Relaxed structures: OsB2

Films of OsB2 with (100) faces were cut to different thicknesses. Each has the bulk's composition, and bare surfaces. The in-plane lattice was held at the bulk's, and all atoms relaxed.

The (100) surface of OsB2 (Pmmn), 4.3 Å film, relaxed in PBEsol (VASP):
9
Lattice="4.6776 0 0 0 4.0688 0 0 0 15.868" pbc="T T F"
Os 2.339 0.612 6.648
B 1.478 2.584 6.552
B 3.2 2.584 6.552
B 0.89 1.484 7.934
B 3.788 1.484 7.934
Os 0 3.498 7.934
Os 2.339 0.612 9.22
B 1.478 2.584 9.316
B 3.2 2.584 9.316

The (100) surface of OsB2 (Pmmn), 5.7 Å film, relaxed in PBEsol (VASP):
12
Lattice="4.6776 0 0 0 4.0688 0 0 0 17.3021" pbc="T T F"
B 1.487 2.504 6.563
B 3.19 2.504 6.563
Os 2.339 0.515 6.785
Os 0 3.439 7.744
B 0.898 1.453 7.932
B 3.78 1.453 7.932
B 1.441 2.616 9.37
B 3.237 2.616 9.37
Os 2.339 0.629 9.558
Os 0 3.554 10.517
B 0.852 1.565 10.739
B 3.826 1.565 10.739

The (100) surface of OsB2 (Pmmn), 7.2 Å film, relaxed in PBEsol (VASP):
15
Lattice="4.6776 0 0 0 4.0688 0 0 0 18.7361" pbc="T T F"
B 1.475 2.578 6.546
B 3.202 2.578 6.546
Os 2.339 0.597 6.688
Os 0 3.485 7.834
B 0.903 1.485 7.911
B 3.775 1.485 7.911
Os 2.339 0.631 9.368
B 1.424 2.594 9.368
B 3.253 2.594 9.368
B 0.903 1.485 10.825
B 3.775 1.485 10.825
Os 0 3.485 10.902
Os 2.339 0.597 12.048
B 1.475 2.578 12.19
B 3.202 2.578 12.19

The (100) surface of OsB2 (Pmmn), 8.6 Å film, relaxed in PBEsol (VASP):
18
Lattice="4.6776 0 0 0 4.0688 0 0 0 20.1701" pbc="T T F"
B 1.484 2.454 6.561
B 3.194 2.454 6.561
Os 2.339 0.469 6.776
Os 0 3.392 7.771
B 0.898 1.398 7.935
B 3.78 1.398 7.935
B 1.425 2.567 9.347
B 3.253 2.567 9.347
Os 2.339 0.598 9.498
Os 0 3.471 10.672
B 0.914 1.502 10.823
B 3.763 1.502 10.823
B 1.441 2.671 12.235
B 3.236 2.671 12.235
Os 2.339 0.676 12.399
Os 0 3.6 13.394
B 0.855 1.615 13.609
B 3.823 1.615 13.609
